Relaxed structures: Cd4Hg2SeSTe4

Biaxial strain was applied to Cd4Hg2SeSTe4 in the (001) plane. Positive strain is tensile. Indices refer to the conventional cell of the ordered crystal (C222). On the tetragonal axes of the simpler crystal in which Se and S aren't told apart, (001) is of the type {110}. The atoms and the rest of the lattice relaxed, so that the only stress is the imposed one.

Cd4Hg2SeSTe4 (C222), relaxed in HSE06 (VASP):
{"group": "C222", "cell": {"a": 6.398, "b": 19.042, "c": 6.399}, "sites": [["Cd", "8l", 0.2443, 0.073, 0.2423], ["Hg", "4k", 0.25, 0.25, 0.7461], ["S", "2a", 0, 0, 0], ["Se", "2c", 0, 0.5, 0.5], ["Te", "4g", 0, 0.3379, 0], ["Te", "4h", 0, 0.1607, 0.5]]}

Cd4Hg2SeSTe4 (C222), relaxed in GAM (VASP):
{"group": "C222", "cell": {"a": 6.58, "b": 19.683, "c": 6.582}, "sites": [["Cd", "8l", 0.2434, 0.0727, 0.2413], ["Hg", "4k", 0.25, 0.25, 0.7456], ["S", "2a", 0, 0, 0], ["Se", "2c", 0, 0.5, 0.5], ["Te", "4g", 0, 0.3388, 0], ["Te", "4h", 0, 0.1598, 0.5]]}

Cd4Hg2SeSTe4 (C222), -0.5% biaxial strain in the (001) plane, relaxed in HSE06 (VASP):
{"group": "C222", "cell": {"a": 6.366, "b": 18.947, "c": 6.441}, "sites": [["Cd", "8l", 0.2444, 0.0729, 0.2423], ["Hg", "4k", 0.25, 0.25, 0.7459], ["S", "2a", 0, 0, 0], ["Se", "2c", 0, 0.5, 0.5], ["Te", "4g", 0, 0.3379, 0], ["Te", "4h", 0, 0.1606, 0.5]]}

Cd4Hg2SeSTe4 (C222), -0.5% biaxial strain in the (001) plane, relaxed in PBEsol (VASP):
{"group": "C222", "cell": {"a": 6.308, "b": 18.77, "c": 6.388}, "sites": [["Cd", "8l", 0.2442, 0.0724, 0.2419], ["Hg", "4k", 0.25, 0.25, 0.7457], ["S", "2a", 0, 0, 0], ["Se", "2c", 0, 0.5, 0.5], ["Te", "4g", 0, 0.3382, 0], ["Te", "4h", 0, 0.16, 0.5]]}

Cd4Hg2SeSTe4 (C222), -0.5% biaxial strain in the (001) plane, relaxed in r2SCAN (VASP):
{"group": "C222", "cell": {"a": 6.371, "b": 18.91, "c": 6.447}, "sites": [["Cd", "8l", 0.2444, 0.4276, 0.2579], ["Hg", "4k", 0.25, 0.25, 0.7544], ["S", "2c", 0, 0.5, 0.5], ["Se", "2a", 0, 0, 0], ["Te", "4g", 0, 0.34, 0], ["Te", "4h", 0, 0.1616, 0.5]]}

Cd4Hg2SeSTe4 (C222), -0.5% biaxial strain in the (001) plane, relaxed in GAM (VASP):
{"group": "C222", "cell": {"a": 6.547, "b": 19.583, "c": 6.624}, "sites": [["Cd", "8l", 0.2434, 0.0727, 0.2414], ["Hg", "4k", 0.25, 0.25, 0.7457], ["S", "2a", 0, 0, 0], ["Se", "2c", 0, 0.5, 0.5], ["Te", "4g", 0, 0.3388, 0], ["Te", "4h", 0, 0.1598, 0.5]]}

Cd4Hg2SeSTe4 (C222), +0.5% biaxial strain in the (001) plane, relaxed in HSE06 (VASP):
{"group": "C222", "cell": {"a": 6.43, "b": 19.137, "c": 6.357}, "sites": [["Cd", "8l", 0.2443, 0.073, 0.2423], ["Hg", "4k", 0.25, 0.25, 0.7462], ["S", "2a", 0, 0, 0], ["Se", "2c", 0, 0.5, 0.5], ["Te", "4g", 0, 0.3379, 0], ["Te", "4h", 0, 0.1608, 0.5]]}

Cd4Hg2SeSTe4 (C222), +0.5% biaxial strain in the (001) plane, relaxed in PBEsol (VASP):
{"group": "C222", "cell": {"a": 6.372, "b": 18.959, "c": 6.297}, "sites": [["Cd", "8l", 0.2442, 0.0726, 0.2418], ["Hg", "4k", 0.25, 0.25, 0.7459], ["S", "2a", 0, 0, 0], ["Se", "2c", 0, 0.5, 0.5], ["Te", "4g", 0, 0.3382, 0], ["Te", "4h", 0, 0.1603, 0.5]]}

Cd4Hg2SeSTe4 (C222), +0.5% biaxial strain in the (001) plane, relaxed in r2SCAN (VASP):
{"group": "C222", "cell": {"a": 6.435, "b": 19.1, "c": 6.359}, "sites": [["Cd", "8l", 0.2444, 0.0726, 0.242], ["Hg", "4k", 0.25, 0.25, 0.7457], ["S", "2a", 0, 0, 0], ["Se", "2c", 0, 0.5, 0.5], ["Te", "4g", 0, 0.3384, 0], ["Te", "4h", 0, 0.1601, 0.5]]}

Cd4Hg2SeSTe4 (C222), +0.5% biaxial strain in the (001) plane, relaxed in GAM (VASP):
{"group": "C222", "cell": {"a": 6.612, "b": 19.78, "c": 6.541}, "sites": [["Cd", "8l", 0.2434, 0.0728, 0.2413], ["Hg", "4k", 0.25, 0.25, 0.7457], ["S", "2a", 0, 0, 0], ["Se", "2c", 0, 0.5, 0.5], ["Te", "4g", 0, 0.3388, 0], ["Te", "4h", 0, 0.1599, 0.5]]}

Cd4Hg2SeSTe4 (C222), +1% biaxial strain in the (001) plane, relaxed in HSE06 (VASP):
{"group": "C222", "cell": {"a": 6.462, "b": 19.232, "c": 6.314}, "sites": [["Cd", "8l", 0.2442, 0.0731, 0.2423], ["Hg", "4k", 0.25, 0.25, 0.7463], ["S", "2a", 0, 0, 0], ["Se", "2c", 0, 0.5, 0.5], ["Te", "4g", 0, 0.3379, 0], ["Te", "4h", 0, 0.1609, 0.5]]}

Cd4Hg2SeSTe4 (C222), +1% biaxial strain in the (001) plane, relaxed in PBEsol (VASP):
{"group": "C222", "cell": {"a": 6.403, "b": 19.053, "c": 6.252}, "sites": [["Cd", "8l", 0.2441, 0.0727, 0.2419], ["Hg", "4k", 0.25, 0.25, 0.7461], ["S", "2a", 0, 0, 0], ["Se", "2c", 0, 0.5, 0.5], ["Te", "4g", 0, 0.3383, 0], ["Te", "4h", 0, 0.1604, 0.5]]}

Cd4Hg2SeSTe4 (C222), +1% biaxial strain in the (001) plane, relaxed in r2SCAN (VASP):
{"group": "C222", "cell": {"a": 6.467, "b": 19.195, "c": 6.314}, "sites": [["Cd", "8l", 0.2444, 0.0727, 0.242], ["Hg", "4k", 0.25, 0.25, 0.7458], ["S", "2a", 0, 0, 0], ["Se", "2c", 0, 0.5, 0.5], ["Te", "4g", 0, 0.3383, 0], ["Te", "4h", 0, 0.1602, 0.5]]}

Cd4Hg2SeSTe4 (C222), +1% biaxial strain in the (001) plane, relaxed in GAM (VASP):
{"group": "C222", "cell": {"a": 6.645, "b": 19.879, "c": 6.499}, "sites": [["Cd", "8l", 0.2433, 0.0729, 0.2413], ["Hg", "4k", 0.25, 0.25, 0.7458], ["S", "2a", 0, 0, 0], ["Se", "2c", 0, 0.5, 0.5], ["Te", "4g", 0, 0.3388, 0], ["Te", "4h", 0, 0.16, 0.5]]}

Cd4Hg2SeSTe4 (C222), +1% biaxial strain in the (001) plane, other dimensions held, relaxed in HSE06 (VASP):
{"group": "C222", "cell": {"a": 6.462, "b": 19.232, "c": 6.399}, "sites": [["Cd", "8l", 0.2441, 0.0731, 0.2425], ["Hg", "4k", 0.25, 0.25, 0.7466], ["S", "2a", 0, 0, 0], ["Se", "2c", 0, 0.5, 0.5], ["Te", "4g", 0, 0.338, 0], ["Te", "4h", 0, 0.1609, 0.5]]}

Cd4Hg2SeSTe4 (C222), +1% biaxial strain in the (001) plane, other dimensions held, relaxed in PBEsol (VASP):
{"group": "C222", "cell": {"a": 6.403, "b": 19.053, "c": 6.342}, "sites": [["Cd", "8l", 0.2441, 0.0727, 0.242], ["Hg", "4k", 0.25, 0.25, 0.7461], ["S", "2a", 0, 0, 0], ["Se", "2c", 0, 0.5, 0.5], ["Te", "4g", 0, 0.3382, 0], ["Te", "4h", 0, 0.1604, 0.5]]}

Cd4Hg2SeSTe4 (C222), +1% biaxial strain in the (001) plane, other dimensions held, relaxed in r2SCAN (VASP):
{"group": "C222", "cell": {"a": 6.467, "b": 19.195, "c": 6.403}, "sites": [["Cd", "8l", 0.2443, 0.0727, 0.2422], ["Hg", "4k", 0.25, 0.25, 0.746], ["S", "2a", 0, 0, 0], ["Se", "2c", 0, 0.5, 0.5], ["Te", "4g", 0, 0.3384, 0], ["Te", "4h", 0, 0.1602, 0.5]]}

Cd4Hg2SeSTe4 (C222), +1% biaxial strain in the (001) plane, other dimensions held, relaxed in GAM (VASP):
{"group": "C222", "cell": {"a": 6.645, "b": 19.879, "c": 6.582}, "sites": [["Cd", "8l", 0.2432, 0.0728, 0.2415], ["Hg", "4k", 0.25, 0.25, 0.746], ["S", "2a", 0, 0, 0], ["Se", "2c", 0, 0.5, 0.5], ["Te", "4g", 0, 0.3389, 0], ["Te", "4h", 0, 0.1599, 0.5]]}
